Crystal record: HfSnS4 (P21/c)

This crystal was modelled from HfZrO4 (R-3m; itself made from ZrO2 by substitution) by replacing Zr by Sn, then replacing O by S, then relaxing it anew from a structure of space group P21/c.

The geometry is from PBE (ABINIT, 18 Ha cutoff) under symmetry constraints. Values from the machine-learned potential PET-OMat-S follow a separate relaxation.

Computing times, on virtual CPUs of a shared server
Method | k-points | One run
PBE (ABINIT) | 4×4×4 | 1.7 min on 16 CPUs
PET-OMat-S | n/a | under 1 s on 1 CPU
One run is the wall time to compute the 12-atom cell from scratch, at fixed geometry with those k-points, plus any analysis of its bands, orbitals and charges, which differs between methods.

The formation energy's elemental references include the S8 molecule.

The crystal is monoclinic (P21/c). Its primitive cell in POSCAR format:
HfSnS4
1.0
6.9315 0 -0.0665
0 6.2069 0
-2.7315 0 6.4254
S Sn Hf
8 2 2
Direct
0.1249 0.6615 0.8623
0.1249 0.8385 0.3623
0.368 0.3496 0.6264
0.368 0.1504 0.1264
0.632 0.8496 0.8736
0.632 0.6504 0.3736
0.8751 0.1615 0.6377
0.8751 0.3385 0.1377
0.5 0.5 0
0.5 0 0.5
0 0 0
0 0.5 0.5

Hf has 6 S at 2.52 to 2.60 Å; Sn has 6 S at 2.57 to 2.64 Å.

Property | PBE | PET-OMat-S
Band gap (eV) | 0.23 | n/a
Formation energy (eV/atom) | −0.807 | −0.820
Volume per atom (Å³) | 22.94 | 22.93
Bulk modulus (GPa) | n/a | 61

The PBE gap is so narrow that the bands may be crossed or inverted.

At 0 K, PET-OMat-S finds no imaginary vibration at the zone centre. In PBE another structure, of space group Cmmm, lies 24 meV/atom lower.